Trigonal Y2Pt4PbGa from first principles

Y2Pt4PbGa was derived from Y2Pt4InGa (P-3m1) by replacing In by Pb, then rearranging the Ga and Pb atoms into a pattern of space group P-31m.

How was it computed?
Structure relaxed by r2SCAN in the program VASP. Relaxed separately: PBEsol (VASP) and the machine-learned potential SevenNet-l3i5.

Computing times, on virtual CPUs of a shared Intel Xeon server
Method | k-points | One run
r2SCAN (VASP) | 5×5×4 | not given
r2SCAN (GPAW) | 5×5×4 | 38 min on 8 CPUs
PBEsol (VASP) | 5×5×4 | not given
SevenNet-l3i5 | n/a | under 1 s on 1 CPU
One run is the wall time to compute the 24-atom cell from scratch, at fixed geometry with those k-points, plus any analysis of its bands, orbitals and charges, which differs between methods.

The density of states is a broadened average over interpolated bands, and can be 20% or more from the value at the Fermi level itself. The k-mesh alone can make changes of about 3% in the density of states, so its trend here is hardly resolved.

Where are the atoms?
{"space_group": "P-31m (No. 162)", "abc_angstrom": [7.812, 7.812, 9.027], "angles": [90, 90, 120], "sites": [["Ga", "2d", 0.3333, 0.6667, 0.5], ["Pb", "1b", 0, 0, 0.5], ["Y", "6k", 0, 0.3343, 0.2521], ["Pb", "2c", 0.3333, 0.6667, 0], ["Ga", "1a", 0, 0, 0], ["Pt", "6k", 0, 0.3482, 0.5863], ["Pt", "6k", 0, 0.6867, 0.0938]]}

What does the calculation predict?
Property | r2SCAN | PBEsol | SevenNet-l3i5
Formation energy (eV/atom) | −1.009 | −0.907 | −0.926
Volume per atom (Å³) | 19.88 | 19.40 | 20.35
Bulk modulus (GPa) | n/a | n/a | 113
Density of states within 0.4 eV of E_F (states/eV per atom) | 0.45 | 0.47 | n/a

It has no band gap in r2SCAN.

What is known of its stability?
At 0 K, SevenNet-l3i5 finds no imaginary vibration at the zone centre.